Hexagonal Gd5Ga3B from first principles

The starting structure is that of Ce5Ge3C (P63/mcm), with Ce replaced by Gd, Ge replaced by Ga, and C replaced by B.

Method
VASP relaxed the atoms and the lattice in PBE+U, with PBE PAW potentials (B, Ga_d, Gd), a 520 eV cutoff, Gaussian smearing of 0.1 eV, U = 6 eV on Gd f and 4×4×4 k-points along the computed cell's own vectors. The spins are collinear and spin–orbit coupling is left out, so no moment has an orbital part. An atom's moment is the part within a sphere round it, so the atoms' moments needn't add up to the cell's. In a test, a search of spin orders like the one below ended with antiparallel spins for three in four known antiferromagnets, and with parallel ones for seven in eight ferromagnets.

Computing times, on virtual CPUs of a shared Intel Xeon server
Method | k-points | Work | Runs | Total CPU time
PBE+U (VASP) | 4×4×4 | 1 cell of 18 atoms, relaxed | 5 | 24 h
A total includes any relaxation, mostly from another method's geometry, and further runs for band edges, spin states, other properties or references, whose cells and meshes can differ.

A machine-learned potential finds that the relaxed structure, once disturbed, distorts and gains about 6 meV per atom or more. The PBE+U formation energy is against the pure elements, each relaxed by the same method, and has no fitted corrections. In a test on known compounds, such values lay typically 0.05 eV per atom from measured enthalpies, and over 0.18 in one case of ten. It doesn't show whether the crystal is stable against other compounds.

Structure
The crystal is hexagonal, P63/mcm (No. 193), with a = 8.961 Å, c = 6.346 Å. These and the sites are of the conventional cell, and the computed one has 18 atoms.

Element | Site | Position | Spin moment in PBE+U (μB)
B | 2b | 0, 0, 0 | −0.05
Ga | 6g | 0, 0.4060, 1/4 | 0.01
Gd | 4d | 1/3, 2/3, 0 | 7.02
Gd | 6g | 0, 0.2346, 3/4 | 6.97

Results
Property | Method and value
Net spin moment of the 18-atom cell | PBE+U gives 74.74 μB
Formation energy | PBE+U gives −0.352 eV/atom
Volume | PBE+U gives 24.52 Å³ per atom

In PBE+U the state given has parallel spins, and no gap or one of under 0.1 eV. Its spins started with sizes of 7 μB on Gd. The crystal was first relaxed from a start with parallel spins, and two other patterns of signs were then tried at that geometry. The first state is the one given. The nearest other had antiparallel spins that don't cancel, with a net moment of 44.92 μB for this cell, and lay within 1 meV per atom of Gd of it, above or below. So small a difference leaves the true order open. The relaxation kept the symmetry of the atoms and their starting spins. Any distortions of under 0.02 Å were then averaged out.